Monoclinic SrAg4BaO4 from first principles

SrAg4BaO4 was derived from SrAg4PbO4 (C2; itself made from Cu2PbO2 by substitution) by replacing Pb by Ba.

We optimised the atoms and lattice with plane-wave PBE in our DFT code, keeping the symmetry. We then ran the hybrid HSE06@PBE (GPAW) and r2SCAN+rVV10 (our DFT code) on the result. For comparison we relaxed it with the machine-learned potential MACE-MPA-0.

Computing times, on virtual CPUs of a shared Intel Xeon (Granite Rapids) server
Method | k-points | One run
PBE (our DFT code) | 5×5×5 | 68 s on 1 CPU
r2SCAN+rVV10 (our DFT code) | 5×5×5 | 1.9 min on 1 CPU
HSE06@PBE (GPAW) | 3×3×3 | not given
MACE-MPA-0 | n/a | under 1 s on 1 CPU
One run is the wall time to compute the 10-atom cell from scratch, at fixed geometry with those k-points, plus any analysis of its bands, orbitals and charges, which differs between methods.

Band gap (eV): PBE gives 1.59, HSE06@PBE gives 2.68, r2SCAN+rVV10 gives 1.85
Formation energy (eV/atom): PBE gives −1.149, MACE-MPA-0 gives −1.240
Volume per atom (Å³): PBE gives 19.54, MACE-MPA-0 gives 19.27
Harmonic-mean electron mass (m_e): PBE gives 0.999, r2SCAN+rVV10 gives 0.980
Harmonic-mean hole mass (m_e): PBE gives 0.76, r2SCAN+rVV10 gives 0.80

In PBE the gap is direct; the valence edge is mainly Ag d and O p; the conduction edge is mainly Ag d and O p. Local-orbital PBEsol in the program SIESTA disagrees on the volume per atom, giving 17.17 Å³.

At 0 K, MACE-MPA-0 finds almost no stiffness against one strain.

The crystal is monoclinic (C2). Its primitive cell in fractional coordinates:
a, b, c = 6.198, 6.198, 6.706 Å; α, β, γ = 117.44°, 117.44°, 89.98°
O 0.3731 0.1967 0.0009
O 0.8033 0.6269 0.9991
O 0.6136 0.8063 0.4763
O 0.1937 0.3864 0.5237
Sr 0.4071 0.5929 0
Ag 0.0007 0.0056 0.2582
Ag 0.9944 0.9993 0.7418
Ag 0.4919 0.9943 0.7388
Ag 0.0057 0.5081 0.2612
Ba 0.6164 0.3836 0.5

Ba has 4 O at 2.57 to 2.70 Å; Sr has 4 O at 2.44 to 2.47 Å.